Relaxed structures: ScZr3O

In ScZr3O, one Zr atom in 21 was replaced by Hf or W. All runs used one cell of 35 atoms, in which the atoms and the lattice relaxed.

ScZr3O (R-3m), relaxed in r2SCAN:
{"group": "R-3m", "cell": {"a": 6.435, "c": 7.885}, "sites": [["O", "3b", 0, 0, 0.5], ["Sc", "3a", 0, 0, 0], ["Zr", "9e", 0, 0.5, 0]]}

ScZr3O (R-3m), relaxed in PBEsol:
{"group": "R-3m", "cell": {"a": 6.358, "c": 7.791}, "sites": [["O", "3b", 0, 0, 0.5], ["Sc", "3a", 0, 0, 0], ["Zr", "9e", 0, 0.5, 0]]}

Hf substituting for Zr in ScZr3O (R-3m), 1 in 21, relaxed in r2SCAN:
35
Lattice="4.5327 -4.5587 -4.5596 -4.5304 -0.0005 -9.1164 9.0625 4.5565 -0.0006" pbc="T T T"
O -2.234 -2.281 -11.396
Hf 0.002 -2.28 -11.396
O 2.237 -2.279 -11.397
Zr 4.521 -2.276 -11.393
Zr 6.821 -0.004 -11.399
Zr 2.243 -2.279 -9.117
Sc -0.006 0.001 -9.114
Sc 4.533 -0.003 -9.125
Sc 9.065 -0.001 -9.118
Zr 2.267 2.277 -9.117
Zr 6.818 2.274 -9.117
Zr 4.534 -2.279 -6.862
O 2.267 -2.28 -6.838
O 6.799 -2.28 -6.841
Zr -2.28 -0.001 -6.835
Zr 2.262 -0.001 -6.84
Zr 6.798 -0.002 -6.839
Zr 11.334 -0.003 -6.837
O 2.26 2.277 -6.839
Zr 4.532 2.262 -6.847
O 6.797 2.277 -6.837
Zr 9.063 2.275 -6.816
Zr 2.291 -2.281 -4.559
Zr 6.779 -2.278 -4.56
Sc 0.001 -0.001 -4.558
Sc 4.532 -0.003 -4.559
Sc 9.064 0 -4.553
Zr 2.275 2.278 -4.562
Zr 6.789 2.277 -4.556
Zr 2.282 0 -2.282
Zr 6.775 0.001 -2.278
Zr 4.532 2.293 -2.271
O 6.804 2.279 -2.278
Zr 9.075 2.273 -2.284
Sc 0.007 -0.002 -0.003

Hf substituting for Zr in ScZr3O (R-3m), 1 in 21, relaxed in PBEsol:
35
Lattice="4.4836 -4.5022 -4.5032 -4.4805 -0.0004 -9.0028 8.9634 4.4995 -0.001" pbc="T T T"
O -2.217 -2.252 -11.254
Hf 0.002 -2.252 -11.255
O 2.222 -2.251 -11.255
Zr 4.475 -2.249 -11.252
Zr 6.743 -0.004 -11.257
Zr 2.222 -2.251 -9.004
Sc -0.004 0 -9.002
Sc 4.483 -0.003 -9.01
Sc 8.966 -0.001 -9.006
Zr 2.242 2.249 -9.004
Zr 6.741 2.246 -9.005
O 2.243 -2.252 -6.753
Zr 4.484 -2.25 -6.771
O 6.725 -2.252 -6.756
Zr -2.253 0 -6.751
Zr 2.238 -0.001 -6.754
Zr 6.724 -0.002 -6.754
Zr 11.21 -0.003 -6.753
O 2.236 2.249 -6.754
Zr 4.482 2.237 -6.76
O 6.723 2.248 -6.752
Zr 8.964 2.246 -6.737
Zr 2.263 -2.252 -4.502
Zr 6.708 -2.25 -4.503
Sc 0.001 -0.001 -4.502
Sc 4.483 -0.003 -4.502
Sc 8.965 -0.001 -4.498
Zr 2.249 2.25 -4.505
Zr 6.716 2.248 -4.5
Zr 2.255 -0.001 -2.253
Zr 6.705 0 -2.25
O 6.729 2.25 -2.25
Zr 8.974 2.245 -2.256
Zr 4.483 2.261 -2.245
Sc 0.005 -0.001 -0.002

W substituting for Zr in ScZr3O (R-3m), 1 in 21, relaxed in r2SCAN:
35
Lattice="4.4725 -4.5667 -4.5573 -4.4691 -0.0001 -9.1111 8.9405 4.5634 -0.0011" pbc="T T T"
Sc 0.039 -4.543 -13.648
O -2.183 -2.283 -11.386
W 0.002 -2.284 -11.39
O 2.188 -2.285 -11.395
Zr 4.436 -2.26 -11.365
Zr 6.837 -0.01 -11.401
Sc 4.475 -0.009 -9.153
Zr 2.069 -2.275 -9.12
Sc -0.034 -0.025 -9.132
Sc 8.944 0.035 -9.147
Zr 2.237 2.281 -9.112
Zr 6.838 2.28 -9.108
Zr 4.477 -2.281 -6.958
Zr 4.474 2.21 -6.901
O 2.237 -2.284 -6.835
O 6.709 -2.281 -6.845
Zr -2.324 -0.01 -6.823
Zr 2.214 -0.016 -6.844
Zr 6.707 -0.002 -6.835
Zr 11.201 0.012 -6.826
O 2.22 2.273 -6.843
O 6.706 2.277 -6.825
Zr 8.938 2.277 -6.712
Zr 6.577 -2.284 -4.562
Sc 0.001 -0.001 -4.556
Zr 2.311 2.281 -4.575
Zr 2.405 -2.293 -4.55
Sc 4.47 -0.039 -4.523
Sc 8.939 0.004 -4.517
Zr 6.632 2.281 -4.538
Zr 2.326 0.009 -2.289
Zr 6.578 0.005 -2.269
O 6.722 2.289 -2.27
Zr 8.979 2.256 -2.305
Zr 4.468 2.353 -2.212

W substituting for Zr in ScZr3O (R-3m), 1 in 21, relaxed in PBEsol:
35
Lattice="4.4233 -4.5105 -4.5044 -4.4185 -0.0006 -9.0034 8.8418 4.5078 -0.0021" pbc="T T T"
Sc 0.038 -4.489 -13.489
O -2.14 -2.257 -11.253
W 0.004 -2.256 -11.256
O 2.147 -2.256 -11.259
Zr 6.74 -0.009 -11.265
Zr 4.379 -2.237 -11.239
Zr 2.073 -2.248 -9.01
Sc -0.03 -0.023 -9.024
Sc 4.427 -0.008 -9.042
Sc 8.845 0.036 -9.038
Zr 2.213 2.253 -9.005
Zr 6.739 2.252 -9.003
Zr 4.429 -2.254 -6.867
O 2.213 -2.256 -6.755
O 6.638 -2.256 -6.763
Zr 2.19 -0.012 -6.762
Zr 6.634 -0.002 -6.756
O 2.191 2.248 -6.761
Zr 4.421 2.187 -6.807
Zr -2.288 -0.005 -6.744
Zr 11.078 0.008 -6.749
O 6.63 2.251 -6.748
Zr 8.839 2.25 -6.645
Zr 2.354 -2.264 -4.499
Zr 6.529 -2.256 -4.508
Sc 0.001 -0.001 -4.502
Sc 4.423 -0.04 -4.473
Sc 8.841 0.004 -4.469
Zr 2.275 2.252 -4.519
Zr 6.57 2.254 -4.488
Zr 2.29 0.004 -2.26
Zr 8.889 2.233 -2.273
Zr 6.528 0.005 -2.246
Zr 4.423 2.32 -2.2
O 6.654 2.259 -2.246
